Relaxed structures: H2Pb2SOI2

In H2Pb2SOI2, every Pb atom was replaced by Sn or Ba. Each began in the structure of H2Pb2SOI2, and the atoms and the lattice relaxed within its symmetry.

H2Pb2SOI2 (Cm), relaxed in rev-vdW-DF2 (VASP):
{"group": "Cm", "cell": {"a": 13.918, "b": 4.228, "c": 8.118, "beta": 124.33}, "sites": [["H", "2a", 0.1278, 0, 0.6564], ["H", "2a", 0.3791, 0.5, 0.4317], ["I", "2a", 0.0558, 0.5, 0.82], ["I", "2a", 0.4083, 0, 0.1602], ["O", "2a", 0.3029, 0.5, 0.4136], ["Pb", "2a", 0.2091, 0, 0.2121], ["Pb", "2a", 0.3382, 0.5, 0.7515], ["S", "2a", 0.1788, 0, 0.5546]]}

H2Pb2SOI2 (Cm), relaxed in vdW-DF2 (VASP):
{"group": "Cm", "cell": {"a": 14.789, "b": 4.384, "c": 8.439, "beta": 124.0}, "sites": [["H", "2a", 0.1294, 0, 0.6163], ["H", "2a", 0.3769, 0.5, 0.3106], ["I", "2a", 0.0538, 0.5, 0.2793], ["I", "2a", 0.4063, 0, 0.6496], ["O", "2a", 0.3043, 0.5, 0.1909], ["Pb", "2a", 0.2164, 0, 0.2239], ["Pb", "2a", 0.3329, 0.5, 0.9214], ["S", "2a", 0.1799, 0, 0.8081]]}

H2Sn2SOI2 (Cm), relaxed in rVV10 (our DFT code):
{"group": "Cm", "cell": {"a": 14.059, "b": 4.219, "c": 8.218, "beta": 125.59}, "sites": [["H", "2a", 0.1593, 0, 0.7013], ["H", "2a", 0.377, 0.5, 0.4359], ["I", "2a", 0.0576, 0.5, 0.8202], ["I", "2a", 0.3995, 0, 0.1636], ["O", "2a", 0.2998, 0.5, 0.4115], ["S", "2a", 0.1718, 0, 0.5488], ["Sn", "2a", 0.2064, 0, 0.1997], ["Sn", "2a", 0.3285, 0.5, 0.7191]]}

H2Ba2SOI2 (Cm), relaxed in rVV10 (our DFT code):
{"group": "Cm", "cell": {"a": 12.408, "b": 4.595, "c": 9.19, "beta": 125.26}, "sites": [["Ba", "2a", 0.2143, 0, 0.2531], ["Ba", "2a", 0.3149, 0.5, 0.7194], ["H", "2a", 0.1472, 0, 0.6846], ["H", "2a", 0.4003, 0.5, 0.4581], ["I", "2a", 0.082, 0.5, 0.8471], ["I", "2a", 0.4232, 0, 0.0994], ["O", "2a", 0.3092, 0.5, 0.4257], ["S", "2a", 0.1089, 0, 0.5126]]}

H2Ba2SOI2 (Cm), relaxed in rev-vdW-DF2 (VASP):
{"group": "Cm", "cell": {"a": 12.339, "b": 4.561, "c": 9.121, "beta": 125.26}, "sites": [["Ba", "2a", 0.213, 0, 0.2523], ["Ba", "2a", 0.3149, 0.5, 0.7195], ["H", "2a", 0.1497, 0, 0.6874], ["H", "2a", 0.4006, 0.5, 0.4579], ["I", "2a", 0.0814, 0.5, 0.8467], ["I", "2a", 0.4222, 0, 0.0978], ["O", "2a", 0.3086, 0.5, 0.425], ["S", "2a", 0.1096, 0, 0.5135]]}

H2Ba2SOI2 (Cm), relaxed in vdW-DF2 (VASP):
{"group": "Cm", "cell": {"a": 12.722, "b": 4.7, "c": 9.402, "beta": 124.38}, "sites": [["Ba", "2a", 0.2132, 0, 0.2531], ["Ba", "2a", 0.3154, 0.5, 0.7181], ["H", "2a", 0.1469, 0, 0.6823], ["H", "2a", 0.3964, 0.5, 0.4537], ["I", "2a", 0.0806, 0.5, 0.8477], ["I", "2a", 0.4232, 0, 0.103], ["O", "2a", 0.3085, 0.5, 0.4231], ["S", "2a", 0.1158, 0, 0.519]]}

H2Ba2SOI2 (Cm), held on the lattice of H2Pb2SOI2, relaxed in r2SCAN+rVV10 (our DFT code):
{"group": "Cm", "cell": {"a": 13.87, "b": 4.233, "c": 8.128, "beta": 124.49}, "sites": [["Ba", "2a", 0.203, 0, 0.2268], ["Ba", "2a", 0.3474, 0.5, 0.7847], ["H", "2a", 0.0817, 0, 0.5793], ["H", "2a", 0.3877, 0.5, 0.4392], ["I", "2a", 0.0616, 0.5, 0.8113], ["I", "2a", 0.4345, 0, 0.1744], ["O", "2a", 0.3138, 0.5, 0.4257], ["S", "2a", 0.1704, 0, 0.5587]]}

H2Ba2SOI2 (Cm), held on the lattice of H2Pb2SOI2, relaxed in rVV10 (our DFT code):
{"group": "Cm", "cell": {"a": 13.924, "b": 4.281, "c": 8.167, "beta": 123.94}, "sites": [["Ba", "2a", 0.2034, 0, 0.2264], ["Ba", "2a", 0.3454, 0.5, 0.7824], ["H", "2a", 0.0826, 0, 0.5851], ["H", "2a", 0.388, 0.5, 0.4368], ["I", "2a", 0.0621, 0.5, 0.8132], ["I", "2a", 0.4352, 0, 0.1737], ["O", "2a", 0.3142, 0.5, 0.4248], ["S", "2a", 0.1692, 0, 0.5577]]}
